Relaxed structures: NbSSe

The amount of In in NbSSe was varied, by putting it in place of one Nb atom (site 1 of 4) in cells of 36 and 12 atoms. In each cell the atoms and the lattice relaxed.

NbSSe (P3m1), relaxed in PBE+D3(BJ) (GPAW):
{"group": "P3m1", "cell": {"a": 3.358, "c": 23.885}, "sites": [["Nb", "1a", 0, 0, 0.2453], ["Nb", "1a", 0, 0, 0.7521], ["Nb", "1a", 0, 0, 0.9974], ["Nb", "1b", "1/3", "2/3", 0.4992], ["S", "1a", 0, 0, 0.4347], ["S", "1a", 0, 0, 0.5639], ["S", "1b", "1/3", "2/3", 0.934], ["S", "1c", "2/3", "1/3", 0.1822], ["Se", "1b", "1/3", "2/3", 0.0696], ["Se", "1c", "2/3", "1/3", 0.3179], ["Se", "1c", "2/3", "1/3", 0.6805], ["Se", "1c", "2/3", "1/3", 0.8232]]}

In substituting for Nb (site 1 of 4) in NbSSe (P3m1), 8.33% In, relaxed in PBE+D3(BJ) (GPAW):
{"group": "P31m", "cell": {"a": 5.861, "c": 23.993}, "sites": [["In", "1a", 0, 0, 0], ["Nb", "1a", 0, 0, 0.2465], ["Nb", "1a", 0, 0, 0.7504], ["Nb", "2b", "1/3", "2/3", 0.2473], ["Nb", "2b", "1/3", "2/3", 0.7507], ["Nb", "2b", "1/3", "2/3", 0.9955], ["Nb", "3c", 0, 0.3333, 0.4995], ["S", "1a", 0, 0, 0.4357], ["S", "1a", 0, 0, 0.5636], ["S", "2b", "1/3", "2/3", 0.4357], ["S", "2b", "1/3", "2/3", 0.5636], ["S", "3c", 0, 0.3574, 0.9314], ["S", "3c", 0, 0.6659, 0.1847], ["Se", "3c", 0, 0.3626, 0.071], ["Se", "3c", 0, 0.6663, 0.6798], ["Se", "3c", 0, 0.6669, 0.3189], ["Se", "3c", 0, 0.6673, 0.8209]]}

In substituting for Nb (site 1 of 4) in NbSSe (P3m1), 25% In, relaxed in PBE+D3(BJ) (GPAW):
12
Lattice="3.4113 0 0 -1.7057 2.9543 0 0 0 24.2004" pbc="T T T"
Se 0 1.97 1.792
S 1.706 0.985 4.582
Nb 0 0 6.067
Se 1.706 0.985 7.786
S 0 0 10.58
Nb 0 1.97 12.103
S 0 0 13.63
Se 1.706 0.985 16.417
Nb 0 0 18.117
Se 1.706 0.985 19.786
S 0 1.97 22.438
In 0 0 24.006
